Computed properties of ZrTaCo (Fmmm)

The starting structure is a calculated one from the Open Quantum Materials Database.

How was it computed?
We optimised the atoms and lattice with plane-wave r2SCAN in VASP, keeping the symmetry. We then ran LDA (VASP) on the result. For comparison we relaxed it with PBEsol (Quantum ESPRESSO) and the machine-learned potential MACE-MPA-0.

Computing times, on virtual CPUs of a shared Intel Xeon server
Method | k-points | One run
r2SCAN (VASP) | 10×10×10 | not given
r2SCAN (GPAW) | 10×10×10 | 13 min on 8 CPUs
PBEsol (Quantum ESPRESSO) | 10×10×10 | not given
LDA (VASP) | 10×10×10 | not given
MGGAC (VASP) | 10×10×10 | not given
MACE-MPA-0 | n/a | under 1 s on 1 CPU
PBEsol+DMFT (w2dynamics) | 8×8×8 | not given
One run is the wall time to compute the 6-atom cell from scratch, at fixed geometry with those k-points, plus any analysis of its bands, orbitals and charges, which differs between methods. DMFT's k-points and times are for primitive cells, which can have fewer atoms, and one run covers its bands and all the iterations of its loop.

The properties listed below are for a state with no moment on Co. The density of states is a broadened average over interpolated bands, and can be 20% or more from the value at the Fermi level itself.

Where are the atoms?
data_ZrTaCo
_symmetry_space_group_name_H-M 'Fmmm'
_symmetry_Int_Tables_number 69
_cell_length_a 5.186
_cell_length_b 8.536
_cell_length_c 8.969
_cell_angle_alpha 90
_cell_angle_beta 90
_cell_angle_gamma 90
loop_
_atom_site_label
_atom_site_fract_x
_atom_site_fract_y
_atom_site_fract_z
Co1 0.25 0.25 0.25
Zr1 0 0.1674 0
Ta1 0 0 0.3372

What is known of its stability?
At 0 K, MACE-MPA-0 finds no imaginary vibration in a supercell of 48 atoms.

What does the calculation predict?
Property | r2SCAN | PBEsol | MACE-MPA-0 | LDA
Formation energy (eV/atom) | −0.162 | −0.242 | −0.224 | n/a
Volume per atom (Å³) | 16.55 | 16.10 | 16.78 | n/a
Bulk modulus (GPa) | n/a | n/a | 179 | n/a
Density of states within 0.4 eV of E_F (states/eV per atom) | 0.97 | 1.04 | n/a | 1.06

It has no band gap in r2SCAN, and the states at the Fermi level are mainly Co d, Zr d and Ta d. Dynamical mean-field theory (PBEsol+DMFT in w2dynamics; U = 7.3 eV and J = 0.88 eV on Co d) describes the paramagnet at 600 K. Such results depend on U and J. The paramagnet is a Fermi liquid. It has a mass enhancement of 1.1 and no large unscreened d moment.